Relaxed structures: InVO4

In InVO4, one V atom in 4 was replaced by Sc or Ga. All runs used one cell of 24 atoms, in which the atoms and the lattice relaxed.

Sc substituting for V in InVO4 (P2/c), 1 in 4, spin-polarized, relaxed in HSE06:
24
Lattice="-4.3201 0.0959 -5.1924 5.0543 -0.1614 -5.4617 -4.5317 -5.6718 0.1043" pbc="T T T"
O -2.681 -5.001 -9.913
In 0.829 -1.227 -9.324
V -1.636 -3.908 -9.004
O -0.691 -2.409 -8.479
O -2.726 -3.626 -7.676
O 1.732 -0.999 -7.418
Sc -1.797 -1.886 -6.745
In -4.309 -4.549 -6.554
V 2.583 -2.033 -6.364
O 3.986 -1.005 -5.893
O -0.628 -0.576 -5.902
O -0.789 -3.704 -5.735
O -5.729 -3.338 -5.512
O 1.657 -2.194 -4.992
O -3.104 -4.774 -4.757
O -2.752 -2.244 -4.822
V -1.681 -3.847 -4.318
In 0.256 -0.824 -4.078
O -1.15 -2.323 -3.398
O -0.824 -4.93 -3.31
O -5.57 -4.866 -2.994
O 1.155 -0.749 -2.251
O -2.965 -3.41 -1.808
In -4.371 -4.879 -1.155

Sc substituting for V in InVO4 (P2/c), 1 in 4, spin-polarized, relaxed in PBEsol:
24
Lattice="-4.51 0.0406 -5.0619 4.9839 -0.0348 -5.0806 -4.7013 -5.7487 0.0146" pbc="T T T"
In 0.436 -1.05 -8.887
V -1.974 -3.861 -8.752
O -5.504 -4.985 -8.162
O -0.949 -2.382 -8.098
O -3.05 -3.53 -7.364
O 1.533 -0.797 -7.054
Sc -2.026 -1.891 -6.387
In -4.468 -4.683 -6.303
O 3.807 -0.834 -5.619
O -0.746 -0.622 -5.603
O -5.968 -3.448 -5.463
O -1.058 -3.587 -5.33
O 1.594 -2.277 -4.821
O -8.065 -4.948 -4.488
O -3.311 -4.873 -4.488
O -2.998 -2.251 -4.506
V -2.032 -3.876 -3.898
In 0.164 -1.017 -3.821
O -5.833 -4.957 -3.066
O -1.318 -2.264 -2.907
O -3.12 -3.494 -2.109
O 1.116 -0.692 -2.047
In -4.601 -4.757 -1.277
V -2.421 -1.871 -1.157

Sc substituting for V in InVO4 (P2/c), 1 in 4, spin-polarized, relaxed in r2SCAN:
24
Lattice="-4.4695 0.0515 -5.0968 4.9998 -0.0417 -5.1697 -4.6783 -5.7435 0.0443" pbc="T T T"
In 0.499 -1.05 -8.99
V -1.907 -3.853 -8.808
O -5.433 -4.962 -8.238
O -0.906 -2.372 -8.192
O -2.992 -3.548 -7.437
O 1.57 -0.813 -7.147
Sc -1.986 -1.882 -6.451
In -4.426 -4.687 -6.365
O 3.843 -0.856 -5.698
O -0.723 -0.609 -5.663
O -5.921 -3.438 -5.516
O -1.018 -3.618 -5.405
O 1.606 -2.238 -4.878
O -8.004 -4.927 -4.485
O -3.278 -4.854 -4.535
O -2.949 -2.241 -4.539
V -1.975 -3.862 -3.976
In 0.185 -0.96 -3.876
O -5.784 -4.944 -3.045
O -1.28 -2.261 -2.988
O -3.093 -3.492 -2.062
O 1.13 -0.698 -2.093
In -4.56 -4.793 -1.242
V -2.435 -1.882 -1.112

Sc substituting for V in InVO4 (P2/c), 1 in 4, spin-polarized, relaxed in r2SCAN+D3(BJ):
24
Lattice="-4.4676 0.045 -5.0797 4.9838 -0.038 -5.1403 -4.6756 -5.731 0.0365" pbc="T T T"
In 0.481 -1.044 -8.949
V -1.921 -3.848 -8.784
O -5.44 -4.966 -8.206
O -0.909 -2.372 -8.155
O -3.005 -3.532 -7.413
O 1.558 -0.799 -7.113
Sc -1.99 -1.88 -6.423
In -4.423 -4.68 -6.344
O 3.823 -0.843 -5.671
O -0.729 -0.608 -5.636
O -5.915 -3.435 -5.499
O -1.027 -3.603 -5.376
O 1.596 -2.243 -4.858
O -8.001 -4.928 -4.481
O -3.281 -4.854 -4.516
O -2.955 -2.24 -4.518
V -1.989 -3.859 -3.95
In 0.181 -0.97 -3.856
O -5.787 -4.941 -3.045
O -1.284 -2.256 -2.962
O -3.095 -3.484 -2.073
O 1.124 -0.692 -2.078
In -4.564 -4.773 -1.249
V -2.426 -1.873 -1.12

Ga substituting for V in InVO4 (P2/c), 1 in 4, spin-polarized, relaxed in HSE06:
24
Lattice="-4.5496 0 -5.0109 4.953 0 -4.9627 -4.7513 -5.6532 -0.0241" pbc="T T T"
V -1.941 -3.838 -8.785
In 0.353 -1.106 -8.727
O -5.669 -4.927 -8.052
O -1.029 -2.304 -7.789
O -3.13 -3.353 -7.353
O 1.457 -0.7 -6.891
In -4.473 -4.473 -6.294
Ga -2.124 -2.105 -6.246
O 3.798 -0.7 -5.552
O -0.886 -0.634 -5.54
O -5.927 -3.401 -5.272
O -1.117 -3.353 -5.138
O 1.602 -2.243 -4.794
O -3.218 -2.304 -4.702
O -8.08 -4.927 -4.487
O -3.371 -4.94 -4.438
V -2.307 -3.838 -3.706
In 0.151 -1.237 -3.74
O -5.829 -4.94 -3.09
O -1.299 -2.243 -2.686
O -3.273 -3.401 -2.257
O 1.189 -0.634 -1.94
V -2.325 -1.765 -1.259
In -4.727 -4.473 -1.235

Ga substituting for V in InVO4 (P2/c), 1 in 4, spin-polarized, relaxed in PBEsol:
24
Lattice="-4.5194 0 -5.0331 4.9049 0 -4.9709 -4.7122 -5.6979 -0.0311" pbc="T T T"
V -2.017 -3.86 -8.771
In 0.337 -1.089 -8.754
O -5.583 -4.979 -8.113
O -1.093 -2.288 -7.872
O -3.104 -3.413 -7.312
O 1.449 -0.736 -6.922
In -4.489 -4.616 -6.286
Ga -2.115 -1.94 -6.268
O 3.745 -0.736 -5.551
O -0.861 -0.659 -5.529
O -5.885 -3.404 -5.298
O -1.126 -3.413 -5.224
O 1.573 -2.294 -4.764
O -3.137 -2.288 -4.664
O -8.071 -4.979 -4.486
O -3.34 -4.941 -4.471
V -2.214 -3.86 -3.765
In 0.145 -1.123 -3.752
O -5.795 -4.941 -3.094
O -1.284 -2.294 -2.739
O -3.25 -3.404 -2.267
O 1.15 -0.659 -1.974
In -4.646 -4.616 -1.279
V -2.308 -1.846 -1.266

Ga substituting for V in InVO4 (P2/c), 1 in 4, spin-polarized, relaxed in r2SCAN:
24
Lattice="-4.5507 0 -5.032 4.9455 0 -4.9757 -4.7481 -5.6511 -0.0281" pbc="T T T"
V -1.966 -3.829 -8.805
In 0.346 -1.084 -8.757
O -5.656 -4.936 -8.088
O -1.04 -2.292 -7.825
O -3.127 -3.36 -7.359
O 1.435 -0.699 -6.908
In -4.481 -4.502 -6.307
Ga -2.127 -2.059 -6.269
O 3.806 -0.699 -5.574
O -0.898 -0.643 -5.557
O -5.923 -3.388 -5.299
O -1.128 -3.36 -5.179
O 1.592 -2.25 -4.792
O -3.214 -2.292 -4.713
O -8.095 -4.936 -4.506
O -3.381 -4.947 -4.456
In 0.148 -1.184 -3.753
V -2.289 -3.829 -3.732
O -5.819 -4.947 -3.106
O -1.296 -2.25 -2.714
O -3.277 -3.388 -2.263
O 1.194 -0.643 -1.949
In -4.72 -4.502 -1.255
V -2.325 -1.793 -1.265

Ga substituting for V in InVO4 (P2/c), 1 in 4, spin-polarized, relaxed in r2SCAN+D3(BJ):
24
Lattice="-4.5386 0 -5.0064 4.9558 0 -4.9717 -4.7472 -5.6155 -0.0174" pbc="T T T"
V -1.946 -3.809 -8.777
In 0.365 -1.083 -8.731
O -5.635 -4.913 -8.046
O -1.009 -2.29 -7.784
O -3.116 -3.328 -7.342
O 1.453 -0.684 -6.893
In -4.459 -4.461 -6.273
Ga -2.113 -2.036 -6.245
O 3.816 -0.684 -5.563
O -0.89 -0.626 -5.536
O -5.91 -3.365 -5.267
O -1.109 -3.328 -5.148
O 1.604 -2.24 -4.785
O -3.216 -2.29 -4.706
O -8.085 -4.913 -4.478
O -3.369 -4.93 -4.432
V -2.279 -3.809 -3.713
In 0.156 -1.193 -3.742
O -5.812 -4.93 -3.086
O -1.291 -2.24 -2.699
O -3.272 -3.365 -2.251
O 1.203 -0.626 -1.948
V -2.321 -1.777 -1.256
In -4.723 -4.461 -1.245
